Relaxed structures: LiF

One point defect at a time was put into LiF: Li vacancy; F vacancy; Li interstitial. The perfect cell has 54 atoms. Its lattice was held, and the atoms relaxed.

LiF (Fm-3m), relaxed in PBE:
{"group": "Fm-3m", "cell": {"a": 4.068}, "sites": [["F", "4b", 0, 0, 0.5], ["Li", "4a", 0, 0, 0]]}

A neutral Li vacancy in LiF (Fm-3m), 54-atom cell, spin-polarized, relaxed in PBE:
53
Lattice="0 6.102 6.102 6.102 0 6.102 6.102 6.102 0" pbc="T T T"
F 2.034 2.029 2.02
F 4.072 4.066 2.02
F 6.106 6.098 2.129
Li 2.037 2.025 4.053
F 4.071 2.03 4.058
F 2.033 4.068 4.058
Li 4.07 4.066 4.058
F 6.104 4.067 4.058
F 4.073 6.101 4.058
Li 6.104 6.099 4.075
F 8.134 6.099 4.061
Li 4.075 8.131 4.058
F 6.105 8.131 4.057
Li 4.113 1.99 6.088
F 6.104 2.136 6.089
Li 1.989 4.11 6.089
F 4.073 4.068 6.09
Li 6.106 4.082 6.091
F 8.135 4.064 6.09
F 2.143 6.101 6.09
Li 4.09 6.099 6.091
F 6.104 6.099 6.091
Li 8.119 6.105 6.093
F 10.065 6.101 6.09
F 4.075 8.13 6.092
Li 6.108 8.117 6.085
F 8.134 8.131 6.089
F 6.103 10.061 6.091
Li 6.104 1.985 8.075
Li 4.074 4.069 8.126
F 6.103 4.068 8.122
Li 8.135 4.066 8.122
Li 1.991 6.098 8.077
F 4.071 6.099 8.124
Li 6.102 6.102 8.11
F 8.137 6.098 8.12
Li 10.219 6.099 8.079
Li 4.073 8.133 8.114
F 6.106 8.129 8.123
Li 8.141 8.131 8.126
F 10.173 8.132 8.121
Li 6.106 10.209 8.081
F 8.136 10.169 8.122
F 6.102 6.099 10.056
Li 6.101 4.113 10.205
Li 4.114 6.105 10.203
Li 8.093 6.099 10.204
Li 6.106 8.092 10.204
F 8.137 8.132 10.159
Li 8.139 10.172 10.158
F 10.173 10.168 10.159
Li 8.095 8.088 12.191
Li 10.214 10.218 12.194

A neutral F vacancy in LiF (Fm-3m), 54-atom cell, spin-polarized, relaxed in PBE:
{"group": "Fm-3m", "cell": {"a": 12.204}, "sites": [["F", "24e", 0, 0, 0.1665], ["F", "32f", 0.1665, 0.1665, 0.1665], ["F", "48i", 0, 0.1672, 0.3328], ["Li", "4a", 0, 0, 0], ["Li", "24e", 0, 0, 0.3296], ["Li", "32f", 0.1664, 0.1664, 0.3336], ["Li", "48h", 0, 0.1669, 0.1669]]}

A neutral Li interstitial in LiF (Fm-3m), 54-atom cell, relaxed in PBE:
{"group": "F-43m", "cell": {"a": 12.204}, "sites": [["F", "4c", 0.25, 0.25, 0.25], ["F", "16e", 0.0834, 0.0834, 0.5834], ["F", "16e", 0.0839, 0.0839, 0.9161], ["F", "24g", 0.0832, 0.25, 0.75], ["F", "48h", 0.0846, 0.0846, 0.2519], ["Li", "4a", 0, 0, 0], ["Li", "4d", 0.25, 0.25, 0.75], ["Li", "16e", 0.0827, 0.0827, 0.4173], ["Li", "16e", 0.1025, 0.1025, 0.1025], ["Li", "24g", 0.0818, 0.25, 0.25], ["Li", "48h", 0.0842, 0.0842, 0.7487]]}
